Relaxed structures: Sn2Ge5C

In Sn2Ge5C, a fraction x of the Ge atoms was replaced by Si. Every composition used one cell of 8 atoms with 5 of these sites, and the atoms and the lattice relaxed.

Sn2Ge5C (Pm), relaxed in r2SCAN (VASP):
{"group": "Pm", "cell": {"a": 6.917, "b": 3.978, "c": 6.986, "beta": 110.12}, "sites": [["C", "1b", 0.0116, 0.5, 0.4927], ["Ge", "1a", 0.3866, 0, 0.127], ["Ge", "1a", 0.4831, 0, 0.4914], ["Ge", "1b", 0.337, 0.5, 0.6065], ["Ge", "1b", 0.5036, 0.5, 0.0009], ["Ge", "1b", 0.8867, 0.5, 0.1798], ["Sn", "1a", 0.893, 0, 0.5913], ["Sn", "1a", 0.9982, 0, 0.0105]]}

Sn2Ge5C (Pm), relaxed in PBEsol (VASP):
{"group": "Pm", "cell": {"a": 6.889, "b": 3.96, "c": 6.984, "beta": 110.09}, "sites": [["C", "1b", 0.0129, 0.5, 0.494], ["Ge", "1a", 0.3862, 0, 0.1269], ["Ge", "1a", 0.4836, 0, 0.4914], ["Ge", "1b", 0.3366, 0.5, 0.6066], ["Ge", "1b", 0.5038, 0.5, 0.9992], ["Ge", "1b", 0.8871, 0.5, 0.1835], ["Sn", "1a", 0.8941, 0, 0.5898], ["Sn", "1a", 0.9957, 0, 0.0086]]}

Sn2Ge5C (Pm), relaxed in N12 (VASP):
{"group": "Pm", "cell": {"a": 6.898, "b": 3.964, "c": 6.983, "beta": 110.19}, "sites": [["C", "1b", 0.0109, 0.5, 0.4929], ["Ge", "1a", 0.3888, 0, 0.1275], ["Ge", "1a", 0.4823, 0, 0.4915], ["Ge", "1b", 0.3334, 0.5, 0.6045], ["Ge", "1b", 0.5041, 0.5, 0.9988], ["Ge", "1b", 0.8878, 0.5, 0.1832], ["Sn", "1a", 0.8934, 0, 0.5907], ["Sn", "1a", 0.9992, 0, 0.0109]]}

Sn2SiGe4C (Pm), relaxed in PBEsol (VASP):
{"group": "Pm", "cell": {"a": 6.842, "b": 3.958, "c": 6.894, "beta": 110.44}, "sites": [["C", "1b", 0.0106, 0.5, 0.4883], ["Ge", "1a", 0.3838, 0, 0.1211], ["Ge", "1a", 0.4812, 0, 0.4889], ["Ge", "1b", 0.3382, 0.5, 0.6065], ["Ge", "1b", 0.5123, 0.5, 0.0035], ["Si", "1b", 0.8912, 0.5, 0.1895], ["Sn", "1a", 0.8926, 0, 0.5884], ["Sn", "1a", 0.9901, 0, 0.0139]]}

Sn2SiGe4C (Pm), relaxed in N12 (VASP):
{"group": "Pm", "cell": {"a": 6.84, "b": 3.956, "c": 6.883, "beta": 110.62}, "sites": [["C", "1b", 0.0076, 0.5, 0.4851], ["Ge", "1a", 0.3872, 0, 0.1228], ["Ge", "1a", 0.4802, 0, 0.4901], ["Ge", "1b", 0.3348, 0.5, 0.6044], ["Ge", "1b", 0.5133, 0.5, 0.0036], ["Si", "1b", 0.8913, 0.5, 0.1884], ["Sn", "1a", 0.8921, 0, 0.5887], ["Sn", "1a", 0.9934, 0, 0.0169]]}

Sn2Si3Ge2C (Pm), relaxed in r2SCAN (VASP):
{"group": "Pm", "cell": {"a": 6.765, "b": 3.923, "c": 6.825, "beta": 110.53}, "sites": [["C", "1b", 0.0192, 0.5, 0.4876], ["Ge", "1a", 0.475, 0, 0.4897], ["Ge", "1b", 0.5039, 0.5, 0.001], ["Si", "1a", 0.3882, 0, 0.1259], ["Si", "1b", 0.3316, 0.5, 0.6032], ["Si", "1b", 0.8894, 0.5, 0.1845], ["Sn", "1a", 0.8934, 0, 0.5908], ["Sn", "1a", 0.9992, 0, 0.0172]]}

Sn2Si3Ge2C (Pm), relaxed in PBEsol (VASP):
{"group": "Pm", "cell": {"a": 6.741, "b": 3.912, "c": 6.808, "beta": 110.62}, "sites": [["C", "1b", 0.0209, 0.5, 0.4902], ["Ge", "1a", 0.4748, 0, 0.4895], ["Ge", "1b", 0.5048, 0.5, 0.0005], ["Si", "1a", 0.387, 0, 0.1246], ["Si", "1b", 0.3325, 0.5, 0.6046], ["Si", "1b", 0.8899, 0.5, 0.1874], ["Sn", "1a", 0.8943, 0, 0.588], ["Sn", "1a", 0.996, 0, 0.0152]]}

Sn2Si3Ge2C (Pm), relaxed in N12 (VASP):
{"group": "Pm", "cell": {"a": 6.716, "b": 3.893, "c": 6.772, "beta": 110.77}, "sites": [["C", "1b", 0.0221, 0.5, 0.4898], ["Ge", "1a", 0.4731, 0, 0.4884], ["Ge", "1b", 0.5046, 0.5, 0.0012], ["Si", "1a", 0.3872, 0, 0.1242], ["Si", "1b", 0.3318, 0.5, 0.6037], ["Si", "1b", 0.8902, 0.5, 0.1883], ["Sn", "1a", 0.8941, 0, 0.5874], ["Sn", "1a", 0.9968, 0, 0.017]]}

Sn2Si4GeC (Pm), relaxed in PBEsol (VASP):
{"group": "Pm", "cell": {"a": 6.699, "b": 3.889, "c": 6.777, "beta": 110.29}, "sites": [["C", "1b", 0.019, 0.5, 0.4897], ["Ge", "1b", 0.5057, 0.5, 0.9998], ["Si", "1a", 0.3905, 0, 0.1302], ["Si", "1a", 0.474, 0, 0.4894], ["Si", "1b", 0.3332, 0.5, 0.6016], ["Si", "1b", 0.8897, 0.5, 0.1872], ["Sn", "1a", 0.8897, 0, 0.5873], ["Sn", "1a", 0.9981, 0, 0.0148]]}

Sn2Si4GeC (Pm), relaxed in N12 (VASP):
{"group": "Pm", "cell": {"a": 6.654, "b": 3.861, "c": 6.733, "beta": 110.39}, "sites": [["C", "1b", 0.0197, 0.5, 0.4887], ["Ge", "1b", 0.5054, 0.5, 0.0005], ["Si", "1a", 0.3916, 0, 0.1318], ["Si", "1a", 0.4724, 0, 0.4888], ["Si", "1b", 0.3332, 0.5, 0.5999], ["Si", "1b", 0.8898, 0.5, 0.1875], ["Sn", "1a", 0.8888, 0, 0.5865], ["Sn", "1a", 0.9992, 0, 0.0162]]}

Sn2Si5C (Pm), relaxed in r2SCAN (VASP):
{"group": "Pm", "cell": {"a": 6.695, "b": 3.875, "c": 6.765, "beta": 110.57}, "sites": [["C", "1b", 0.0188, 0.5, 0.4884], ["Si", "1a", 0.3924, 0, 0.1271], ["Si", "1a", 0.4747, 0, 0.488], ["Si", "1b", 0.336, 0.5, 0.6048], ["Si", "1b", 0.5049, 0.5, 0.0025], ["Si", "1b", 0.8844, 0.5, 0.1835], ["Sn", "1a", 0.8895, 0, 0.5895], ["Sn", "1a", 0.9993, 0, 0.0162]]}

Sn2Si5C (Pm), relaxed in PBEsol (VASP):
{"group": "Pm", "cell": {"a": 6.67, "b": 3.862, "c": 6.75, "beta": 110.64}, "sites": [["C", "1b", 0.0208, 0.5, 0.4913], ["Si", "1a", 0.3912, 0, 0.1257], ["Si", "1a", 0.4744, 0, 0.4877], ["Si", "1b", 0.3371, 0.5, 0.6063], ["Si", "1b", 0.5057, 0.5, 0.0017], ["Si", "1b", 0.8849, 0.5, 0.1869], ["Sn", "1a", 0.8901, 0, 0.5864], ["Sn", "1a", 0.9959, 0, 0.0141]]}

Sn2Si5C (Pm), relaxed in N12 (VASP):
{"group": "Pm", "cell": {"a": 6.614, "b": 3.827, "c": 6.691, "beta": 110.77}, "sites": [["C", "1b", 0.0205, 0.5, 0.49], ["Si", "1a", 0.3941, 0, 0.1269], ["Si", "1a", 0.4728, 0, 0.4877], ["Si", "1b", 0.3368, 0.5, 0.6055], ["Si", "1b", 0.5054, 0.5, 0.0018], ["Si", "1b", 0.8835, 0.5, 0.1862], ["Sn", "1a", 0.8889, 0, 0.586], ["Sn", "1a", 0.998, 0, 0.0159]]}
